Relaxed structures: CaRu2GeAs

In CaRu2GeAs, a fraction x of the As atoms was replaced by P. Every composition used one cell of 10 atoms with 2 of these sites, and the atoms and the lattice relaxed.

CaRu2GeAs (I4mm), relaxed in LDA (VASP):
{"group": "I4mm", "cell": {"a": 4.171, "c": 9.957}, "sites": [["As", "2a", 0, 0, 0.3681], ["Ca", "2a", 0, 0, 0.9996], ["Ge", "2a", 0, 0, 0.6302], ["Ru", "4b", 0, 0.5, 0.2511]]}

CaRu2GeAs (started in I4mm), relaxed in SCAN+rVV10 (VASP):
{"group": "Fmm2", "cell": {"a": 5.943, "b": 5.957, "c": 9.961}, "sites": [["As", "4a", 0, 0, 0.3652], ["Ca", "4a", 0, 0, 0.0001], ["Ge", "4a", 0, 0, 0.633], ["Ru", "8b", 0.25, 0.25, 0.2509]]}

CaRu2GeAs (started in I4mm), relaxed in HSEsol (our DFT code):
{"group": "Fmm2", "cell": {"a": 5.927, "b": 5.929, "c": 9.885}, "sites": [["As", "4a", 0, 0, 0.3648], ["Ca", "4a", 0, 0, 0.9999], ["Ge", "4a", 0, 0, 0.6331], ["Ru", "8b", 0.25, 0.25, 0.2511]]}

Ca2Ru4Ge2AsP (Amm2), relaxed in PBEsol (our DFT code):
{"group": "Amm2", "cell": {"a": 5.884, "b": 5.877, "c": 9.914}, "sites": [["As", "2b", 0.5, 0, 0.8702], ["Ca", "2a", 0, 0, 0], ["Ca", "2b", 0.5, 0, 0.4993], ["Ge", "2a", 0, 0, 0.623], ["Ge", "2b", 0.5, 0, 0.1327], ["P", "2a", 0, 0, 0.3584], ["Ru", "8f", 0.244, 0.2479, 0.2542]]}

Ca2Ru4Ge2AsP (Amm2), relaxed in LDA (VASP):
{"group": "Amm2", "cell": {"a": 5.854, "b": 5.847, "c": 9.845}, "sites": [["As", "2b", 0.5, 0, 0.8706], ["Ca", "2a", 0, 0, 0.9999], ["Ca", "2b", 0.5, 0, 0.4991], ["Ge", "2a", 0, 0, 0.6224], ["Ge", "2b", 0.5, 0, 0.1323], ["P", "2a", 0, 0, 0.3595], ["Ru", "8f", 0.2441, 0.2481, 0.2541]]}

Ca2Ru4Ge2AsP (Amm2), relaxed in SCAN+rVV10 (VASP):
{"group": "Amm2", "cell": {"a": 5.896, "b": 5.893, "c": 9.892}, "sites": [["As", "2b", 0.5, 0, 0.8682], ["Ca", "2a", 0, 0, 0.001], ["Ca", "2b", 0.5, 0, 0.4992], ["Ge", "2a", 0, 0, 0.6268], ["Ge", "2b", 0.5, 0, 0.1343], ["P", "2a", 0, 0, 0.3567], ["Ru", "8f", 0.2458, 0.2481, 0.2535]]}

Ca2Ru4Ge2AsP (Amm2), relaxed in HSE06 (our DFT code):
{"group": "Amm2", "cell": {"a": 5.923, "b": 5.917, "c": 9.879}, "sites": [["As", "2b", 0.5, 0, 0.8672], ["Ca", "2a", 0, 0, 0.0003], ["Ca", "2b", 0.5, 0, 0.4998], ["Ge", "2a", 0, 0, 0.6271], ["Ge", "2b", 0.5, 0, 0.1353], ["P", "2a", 0, 0, 0.3541], ["Ru", "8f", 0.244, 0.2476, 0.2541]]}

Ca2Ru4Ge2AsP (Amm2), relaxed in HSEsol (our DFT code):
{"group": "Amm2", "cell": {"a": 5.879, "b": 5.872, "c": 9.787}, "sites": [["As", "2b", 0.5, 0, 0.8679], ["Ca", "2a", 0, 0, 0.0003], ["Ca", "2b", 0.5, 0, 0.4997], ["Ge", "2a", 0, 0, 0.6261], ["Ge", "2b", 0.5, 0, 0.1347], ["P", "2a", 0, 0, 0.3551], ["Ru", "8f", 0.2441, 0.2478, 0.2541]]}

CaRu2GeP (Fmm2), relaxed in r2SCAN (our DFT code):
{"group": "Fmm2", "cell": {"a": 5.853, "b": 5.854, "c": 9.889}, "sites": [["Ca", "4a", 0, 0, 0.0003], ["Ge", "4a", 0, 0, 0.3734], ["P", "4a", 0, 0, 0.6397], ["Ru", "8b", 0.25, 0.25, 0.2433]]}

CaRu2GeP (Fmm2), relaxed in PBEsol (our DFT code):
{"group": "Fmm2", "cell": {"a": 5.821, "b": 5.822, "c": 9.802}, "sites": [["Ca", "4a", 0, 0, 0.0002], ["Ge", "4a", 0, 0, 0.3756], ["P", "4a", 0, 0, 0.6382], ["Ru", "8b", 0.25, 0.25, 0.243]]}

CaRu2GeP (started in Fmm2), relaxed in LDA (VASP):
{"group": "I4mm", "cell": {"a": 4.097, "c": 9.735}, "sites": [["Ca", "2a", 0, 0, 0.9996], ["Ge", "2a", 0, 0, 0.624], ["P", "2a", 0, 0, 0.3626], ["Ru", "4b", 0, 0.5, 0.2569]]}

CaRu2GeP (Fmm2), relaxed in SCAN+rVV10 (VASP):
{"group": "Fmm2", "cell": {"a": 5.838, "b": 5.845, "c": 9.781}, "sites": [["Ca", "4a", 0, 0, 0.9997], ["Ge", "4a", 0, 0, 0.6277], ["P", "4a", 0, 0, 0.3604], ["Ru", "8b", 0.25, 0.25, 0.2562]]}

CaRu2GeP (started in Fmm2), relaxed in HSE06 (our DFT code):
{"group": "I4mm", "cell": {"a": 4.144, "c": 9.77}, "sites": [["Ca", "2a", 0, 0, 0.9997], ["Ge", "2a", 0, 0, 0.3721], ["P", "2a", 0, 0, 0.6418], ["Ru", "4b", 0, 0.5, 0.2431]]}
